Na2CaZnF6 (Fm-3m)

Na2CaZnF6 was built from Rb2CaCdF6 (Fm-3m) by replacing Cd by Zn, then replacing Rb by Na.

How was it computed?
We optimised the atoms and lattice with plane-wave r2SCAN, keeping the symmetry. For comparison we relaxed it with the hybrid HSE06 and PBEsol.

Computing times, on virtual CPUs of a shared Intel Xeon server
Method | k-points | One run
r2SCAN | 6×6×6 | 32 s on 1 CPU
PBEsol | 6×6×6 | 26 s on 1 CPU
DD-r2SCANH+SOC | 3×3×3 | 3.3 min on 2 CPUs
HSE06 | 3×3×3 | 36 s on 1 CPU
One run is the wall time to compute the 10-atom cell from scratch, at fixed geometry with those k-points, plus any analysis of its bands, orbitals and charges, which differs between methods. One run of DD-r2SCANH+SOC leaves out the run for its permittivity. Semilocal runs correct the energies, forces and stresses of HSE06 for a coarse k-mesh, and a single run's time leaves them out.

A machine-learned potential finds that this structure, once disturbed, distorts and gains at least 107 meV per atom. The HSE06 k-mesh is coarse, which can put its gap about 0.05 eV off.

What does the calculation predict?
Property | r2SCAN | HSE06 | PBEsol
Band gap (eV) | 4.87 | 6.50 | 4.16
Formation energy (eV/atom) | −3.088 | −2.976 | −2.843
Volume per atom (Å³) | 14.55 | 14.80 | 14.56
Harmonic-mean electron mass (m_e) | 0.573 | 0.575 | 0.561
Long-wavelength refractive index | 1.41 | n/a | 1.45

In r2SCAN the gap is indirect; the valence edge is mainly F p and Zn d; the conduction edge is mainly Na s. The hybrid DD-r2SCANH+SOC in a DFT program disagrees on the band gap, giving 10.59 eV.

What is known of its stability?
At 0 K, r2SCAN finds it unstable, with imaginary vibration at the zone centre (down to 139i cm⁻¹).

Where are the atoms?
The crystal is cubic (Fm-3m). Its primitive cell in POSCAR format:
Na2CaZnF6
1.0
0 4.175 4.175
4.175 0 4.175
4.175 4.175 0
F Ca Na Zn
6 1 2 1
Direct
0.7393 0.2607 0.2607
0.2607 0.7393 0.7393
0.2607 0.7393 0.2607
0.7393 0.2607 0.7393
0.2607 0.2607 0.7393
0.7393 0.7393 0.2607
0 0 0
0.25 0.25 0.25
0.75 0.75 0.75
0.5 0.5 0.5